Relaxed structures: PdAuSn8

In PdAuSn8, a fraction x of the Pd atoms was replaced by Ag. Every composition used one cell of 20 atoms with 2 of these sites, and the atoms and the lattice relaxed.

PdAuSn8 (P2/c), relaxed in r2SCAN (VASP):
{"group": "P2/c", "cell": {"a": 6.7, "b": 13.019, "c": 6.517, "beta": 119.08}, "sites": [["Au", "2e", 0, 0.3737, 0.75], ["Pd", "2e", 0, 0.1235, 0.25], ["Sn", "4g", 0.2525, 0.0403, 0.7039], ["Sn", "4g", 0.2543, 0.2032, 0.0494], ["Sn", "4g", 0.258, 0.2858, 0.5409], ["Sn", "4g", 0.2607, 0.4567, 0.2207]]}

PdAuSn8 (P2/c), relaxed in PBEsol (VASP):
{"group": "P2/c", "cell": {"a": 6.615, "b": 12.95, "c": 6.476, "beta": 119.22}, "sites": [["Au", "2e", 0, 0.3731, 0.75], ["Pd", "2e", 0, 0.1232, 0.25], ["Sn", "4g", 0.2523, 0.0401, 0.7066], ["Sn", "4g", 0.254, 0.2036, 0.0461], ["Sn", "4g", 0.2578, 0.2854, 0.5378], ["Sn", "4g", 0.2595, 0.4574, 0.2223]]}

AgPdAu2Sn16 (P2), relaxed in PBEsol (VASP):
{"group": "P2", "cell": {"a": 6.52, "b": 13.052, "c": 6.631, "beta": 119.41}, "sites": [["Ag", "1a", 0, 0.0019, 0], ["Au", "1a", 0, 0.4983, 0], ["Au", "1c", 0.5, 0.7487, 0], ["Pd", "1c", 0.5, 0.2512, 0], ["Sn", "2e", 0.0318, 0.8338, 0.7412], ["Sn", "2e", 0.0431, 0.33, 0.7468], ["Sn", "2e", 0.2109, 0.5813, 0.7404], ["Sn", "2e", 0.2132, 0.0883, 0.7427], ["Sn", "2e", 0.2883, 0.6658, 0.2592], ["Sn", "2e", 0.2984, 0.1704, 0.2532], ["Sn", "2e", 0.4686, 0.4121, 0.2575], ["Sn", "2e", 0.4719, 0.9182, 0.2591]]}

AgAuSn8 (P2/c), relaxed in PBEsol (VASP):
{"group": "P2/c", "cell": {"a": 6.652, "b": 13.023, "c": 6.578, "beta": 118.9}, "sites": [["Ag", "2e", 0, 0.3742, 0.25], ["Au", "2e", 0, 0.1233, 0.75], ["Sn", "4g", 0.2585, 0.2922, 0.7176], ["Sn", "4g", 0.2587, 0.2073, 0.2128], ["Sn", "4g", 0.2612, 0.0423, 0.5411], ["Sn", "4g", 0.2612, 0.4581, 0.0416]]}
